Relaxed structures: WAlO4

The amount of P in WAlO4 was varied, by putting it in place of one O atom (site 1 of 3) in cells of 36, 24 and 12 atoms. In each cell the atoms and the lattice relaxed.

WAlO4 (C2/m), relaxed in PBEsol:
{"group": "C2/m", "cell": {"a": 9.12, "b": 5.719, "c": 4.563, "beta": 92.25}, "sites": [["Al", "4i", 0.2396, 0, 0.5111], ["O", "4i", 0.0975, 0, 0.8006], ["O", "4i", 0.1146, 0.5, 0.7778], ["O", "8j", 0.1502, 0.2537, 0.3018], ["W", "4g", 0, 0.2716, 0]]}

P substituting for O (site 1 of 3) in WAlO4 (C2/m), 4.17% P, spin-polarized, relaxed in PBEsol:
36
Lattice="-4.3852 2.8766 -4.5628 4.8977 2.8729 -4.7063 0.2597 -5.7521 -4.6359" pbc="T T T"
O -0.917 -1.434 -10.586
P 1.71 0.022 -10.389
W 0.454 -1.307 -9.211
W 0.428 1.411 -9.202
W 0.489 4.326 -9.25
O -0.372 -2.981 -8.415
O 4.128 -2.855 -8.293
O -0.595 0.032 -8.223
O -0.519 2.997 -8.225
O -2.73 -1.434 -7.896
O 1.883 4.31 -7.937
O 1.802 -1.468 -7.82
O 1.797 1.477 -7.818
Al -1.588 -2.896 -7.198
Al 2.742 0 -7.053
Al 2.603 -2.877 -6.9
Al -2.005 0.012 -6.873
Al -1.909 2.882 -6.88
Al 2.587 2.868 -6.898
O -0.995 -4.377 -6.073
O -0.969 -1.4 -6.099
O 3.504 -1.392 -6.051
O 3.571 1.455 -6.078
O -1.079 1.41 -6.014
O 1.375 -0.015 -5.674
O 1.187 -2.896 -5.557
O -3.431 0.045 -5.526
O 1.192 2.842 -5.539
O -3.346 2.85 -5.534
W 0.305 1.269 -4.669
W 0.257 -4.409 -4.628
W 0.267 -1.323 -4.642
O -0.734 -2.898 -3.745
O -0.831 -0.026 -3.648
O 1.57 -1.419 -3.247
O 1.558 1.405 -3.232

P substituting for O (site 1 of 3) in WAlO4 (C2/m), 4.17% P, spin-polarized, relaxed in r2SCAN:
36
Lattice="-4.3779 2.8901 -4.559 4.8926 2.8888 -4.7038 0.2586 -5.7776 -4.6305" pbc="T T T"
O -0.917 -1.441 -10.584
P 1.713 0.023 -10.372
W 0.497 4.328 -9.251
W 0.461 -1.316 -9.205
W 0.421 1.351 -9.182
O -0.379 -2.994 -8.394
O 4.147 -2.876 -8.316
O -0.611 0.012 -8.197
O -0.503 3.027 -8.24
O -2.726 -1.432 -7.889
O 1.89 4.322 -7.938
O 1.81 -1.478 -7.81
O 1.796 1.48 -7.809
Al -1.608 -2.91 -7.196
Al 2.741 -0.002 -7.037
Al 2.602 -2.888 -6.893
Al -2.006 0.02 -6.87
Al -1.908 2.901 -6.872
Al 2.589 2.877 -6.902
O -0.988 -4.405 -6.07
O -0.969 -1.394 -6.085
O 3.568 1.464 -6.084
O 3.502 -1.403 -6.049
O -1.081 1.424 -6.012
O 1.377 0 -5.667
O 1.189 -2.894 -5.552
O -3.437 0.057 -5.512
O -3.353 2.856 -5.511
O 1.2 2.851 -5.54
W 0.303 1.29 -4.664
W 0.253 -4.39 -4.628
W 0.264 -1.301 -4.641
O -0.731 -2.9 -3.736
O -0.832 -0.015 -3.643
O 1.569 -1.414 -3.241
O 1.558 1.412 -3.226

P substituting for O (site 1 of 3) in WAlO4 (C2/m), 4.17% P, spin-polarized, relaxed in HSE06:
36
Lattice="-4.3664 2.8873 -4.5479 4.8952 2.8874 -4.7063 0.2644 -5.7706 -4.6246" pbc="T T T"
O -0.904 -1.44 -10.57
P 1.73 0.025 -10.363
O 1.457 2.951 -10.198
W 0.479 -1.315 -9.196
W 0.434 1.332 -9.17
W 0.513 4.317 -9.245
O -0.363 -2.988 -8.382
O 4.183 -2.897 -8.336
O -0.593 0.006 -8.191
O -0.474 3.032 -8.248
O -2.715 -1.428 -7.877
O 1.902 4.313 -7.929
O 1.827 -1.476 -7.806
O 1.805 1.48 -7.804
Al -1.603 -2.906 -7.196
Al 2.75 -0.001 -7.033
Al 2.599 -2.883 -6.875
Al -1.987 0.022 -6.869
Al -1.903 2.899 -6.855
Al 2.588 2.875 -6.889
O -0.977 -4.403 -6.055
O -0.962 -1.384 -6.072
O 3.573 1.463 -6.084
O 3.512 -1.402 -6.049
O -1.07 1.425 -6.004
O 1.376 0.007 -5.655
O 1.19 -2.874 -5.543
O -3.358 2.83 -5.48
O 1.199 2.85 -5.529
W 0.308 1.291 -4.656
W 0.255 -4.362 -4.623
W 0.269 -1.288 -4.64
O -0.719 -2.88 -3.738
O -0.813 -0.007 -3.646
O 1.574 -1.407 -3.241
O 1.559 1.41 -3.222

P substituting for O (site 1 of 3) in WAlO4 (C2/m), 6.25% P, spin-polarized, relaxed in PBEsol:
24
Lattice="0 -5.6979 0 4.3711 2.8489 4.5499 -5.3603 2.8489 5.1494" pbc="T T T"
O -0.878 0 0.999
Al -2.967 -2.849 2.861
O -1.994 -1.426 3.576
P 0.771 0 3.634
O -1.994 1.426 3.576
O 0.372 -2.849 4.017
O -4.3 -2.849 4.168
W -0.536 -1.36 4.889
W -0.536 1.36 4.889
W -5.34 -1.423 5.13
W -5.34 1.423 5.13
O 3.335 0 5.39
O -1.592 0 5.904
O -1.578 2.849 5.89
O -3.909 -1.379 6.412
O 0.718 -1.426 6.399
O -3.909 1.379 6.412
O 0.718 1.426 6.399
Al -2.866 2.849 7.127
Al -2.903 0 7.164
Al 1.395 2.849 7.398
O -2.193 1.38 8.199
O -2.193 4.318 8.199
O 0.035 2.849 8.677

P substituting for O (site 1 of 3) in WAlO4 (C2/m), 6.25% P, spin-polarized, relaxed in r2SCAN:
24
Lattice="0 -5.7051 0 4.3615 2.8525 4.5401 -5.4366 2.8525 5.2228" pbc="T T T"
O -0.859 0 0.972
Al -3.041 -2.853 2.94
O -2.061 -1.425 3.628
O -2.061 1.425 3.628
P 0.728 0 3.665
O 0.304 -2.853 4.074
O -4.364 -2.853 4.231
W -0.584 -1.356 4.926
W -0.584 1.356 4.926
W -5.403 -1.423 5.191
W -5.403 1.423 5.191
O 3.351 0 5.365
O -1.644 0 5.945
O -1.641 2.853 5.94
O -3.965 -1.38 6.468
O 0.653 -1.424 6.454
O -3.965 1.38 6.468
O 0.653 1.424 6.454
Al -2.938 0 7.189
Al -2.934 2.853 7.182
Al 1.305 2.853 7.457
O -2.26 1.381 8.243
O -2.26 4.324 8.243
O -0.038 2.853 8.727

P substituting for O (site 1 of 3) in WAlO4 (C2/m), 12.5% P, spin-polarized, relaxed in PBEsol:
12
Lattice="0.5012 0 -4.8964 -4.8554 -2.9099 0.3074 -4.8554 2.9099 0.3074" pbc="T T T"
W -4.424 -1.528 -4.505
W -4.424 1.528 -4.505
O -0.62 0 -3.782
O -5.537 0 -3.57
O -3.022 -1.405 -3.151
O -3.022 1.405 -3.151
Al -1.991 0 -2.47
Al -6.767 0 -2.229
O -6.191 -1.476 -1.13
O -6.191 1.476 -1.13
P -8.467 0 -0.51
O -4.103 0 -0.452

P substituting for O (site 1 of 3) in WAlO4 (C2/m), 12.5% P, spin-polarized, relaxed in r2SCAN:
12
Lattice="0.5117 0 -4.898 -4.8752 -2.916 0.3158 -4.8752 2.916 0.3158" pbc="T T T"
W -4.433 -1.534 -4.498
W -4.433 1.534 -4.498
O -0.614 0 -3.786
O -5.542 0 -3.54
O -3.019 -1.406 -3.152
O -3.019 1.406 -3.152
Al -1.985 0 -2.484
Al -6.782 0 -2.211
O -6.217 -1.483 -1.124
O -6.217 1.483 -1.124
P -8.519 0 -0.492
O -4.141 0 -0.434

P substituting for O (site 1 of 3) in WAlO4 (C2/m), 12.5% P, spin-polarized, relaxed in HSE06:
12
Lattice="0.5241 0 -4.8939 -4.8777 -2.9074 0.3276 -4.8777 2.9074 0.3276" pbc="T T T"
W -4.428 -1.531 -4.483
W -4.428 1.531 -4.483
O -0.593 0 -3.782
O -5.524 0 -3.522
O -3.007 -1.405 -3.144
O -3.007 1.405 -3.144
Al -1.974 0 -2.482
Al -6.777 0 -2.202
O -6.22 -1.476 -1.104
O -6.22 1.476 -1.104
P -8.529 0 -0.466
O -4.155 0 -0.41
